Crystal record: Y2Ni2Cu2ZnCd (Pc)

Y2Ni2Cu2ZnCd was modelled from YNiCuZn (R3m) by making a 2 + 2 superlattice of Zn and Cd (11-20) planes.

Structure relaxed by r2SCAN in the program VASP. Relaxed separately: PBEsol (VASP) and the machine-learned potential SevenNet-0.

Computing times, on virtual CPUs of a shared Intel Xeon server
Method | k-points | One run
r2SCAN (VASP) | 7×5×4 | 7.2 min on 16 CPUs
PBEsol (VASP) | 7×5×4 | 2.9 min on 16 CPUs
TASK (VASP) | 7×5×4 | 35 min on 16 CPUs
SevenNet-0 | n/a | under 1 s on 1 CPU
One run is the wall time to compute the 16-atom cell from scratch, at fixed geometry with those k-points, plus any analysis of its bands, orbitals and charges, which differs between methods.

The properties listed below are for a state with no moment on Ni. The density of states is a broadened average over interpolated bands, and can be 20% or more from the value at the Fermi level itself. The k-mesh alone can make changes of about 3% in the density of states, so its trend here is hardly resolved.

Property | Method and value
Formation energy (eV/atom) | r2SCAN gives −0.253, PBEsol gives −0.253, SevenNet-0 gives −0.271
Volume per atom (Å³) | r2SCAN gives 17.65, PBEsol gives 17.13, SevenNet-0 gives 17.93
Bulk modulus (GPa) | SevenNet-0 gives 75
Density of states within 0.4 eV of E_F (states/eV per atom) | r2SCAN gives 0.56, PBEsol gives 0.58

It has no band gap in r2SCAN.

At 0 K, SevenNet-0 finds no imaginary vibration in a supercell of 64 atoms.

The crystal is monoclinic (Pc). Its primitive cell in fractional coordinates:
a, b, c = 5.049, 6.648, 8.612 Å; α, β, γ = 90°, 90°, 102.32°
Ni 0.4228 0.8008 0.0144
Ni 0.405 0.7887 0.493
Ni 0.905 0.2887 0.257
Ni 0.9228 0.3008 0.7356
Cu 0.5736 0.2017 0.0132
Cu 0.5934 0.2111 0.4938
Cu 0.0934 0.7111 0.2562
Cu 0.0736 0.7017 0.7368
Cd 0.0122 0.4929 0.999
Cd 0.5122 0.9929 0.751
Zn 0.0193 0.4915 0.4948
Zn 0.5193 0.9915 0.2552
Y 0.9976 0.9954 0.0046
Y 0.0053 0.0032 0.4943
Y 0.5053 0.5032 0.2557
Y 0.4976 0.4954 0.7454